Magnetic moments of YFeCo3C (P6/mmm)

The starting structure is that of YFeCo3B (P6/mmm), with B replaced by C.

VASP relaxed the atoms and the lattice in PBE, with PBE PAW potentials (C, Fe_pv, Co, Y_sv), a 520 eV cutoff, Gaussian smearing of 0.1 eV and 6×6×4 k-points along the computed cell's own vectors. The spins are collinear and spin–orbit coupling is left out, so no moment has an orbital part. An atom's moment is the part within a sphere round it, so the atoms' moments needn't add up to the cell's. In a test, such moments on V to Ni lay typically 0.2 to 0.4 μB from measured ordered moments. In a test, a search of spin orders like the one below ended with antiparallel spins for three in four known antiferromagnets, and with parallel ones for seven in eight ferromagnets.

Computing times, on virtual CPUs of a shared server
Method | k-points | Work | Runs | Total CPU time
PBE (VASP) | 6×6×4 | 1 cell of 12 atoms, relaxed | 6 | 9.1 h
A total includes any relaxation, mostly from another method's geometry, and further runs for band edges, spin states, other properties or references, whose cells and meshes can differ.

The PBE formation energy is against the pure elements, each relaxed by the same method, and has no fitted corrections. In a test on known compounds, such values lay typically 0.05 eV per atom from measured enthalpies, and over 0.18 in one case of ten. It doesn't show whether the crystal is stable against other compounds.

Property | Method and value
Net spin moment of the 12-atom cell | PBE gives 7.75 μB
Formation energy | PBE gives −0.191 eV/atom
Volume | PBE gives 12.18 Å³ per atom

In PBE the state given has parallel spins, and no gap or one of under 0.1 eV. Its spins started with sizes of 3 μB on Fe and 2.5 μB on Co. The crystal was first relaxed from a start with parallel spins, and two other patterns of signs were then tried at that geometry. The first state is the one given. The nearest other had antiparallel spins that cancel, and lay 20 meV per atom of Co or Fe above it. An order that wasn't tried may lie lower. The relaxation kept the symmetry of the atoms and their starting spins. Any distortions of under 0.02 Å were then averaged out.

The crystal is hexagonal, P6/mmm (No. 191), with a = 5.046 Å, c = 6.631 Å. These and the sites are of the conventional cell, and the computed one has 12 atoms.

Element | Site | Position | Spin moment in PBE (μB)
C | 2d | 1/3, 2/3, 1/2 | −0.01
Fe | 2c | 1/3, 2/3, 0 | 2.69
Co | 6i | 0, 1/2, 0.3013 | 0.48
Y | 1a | 0, 0, 0 | −0.12
Y | 1b | 0, 0, 1/2 | −0.16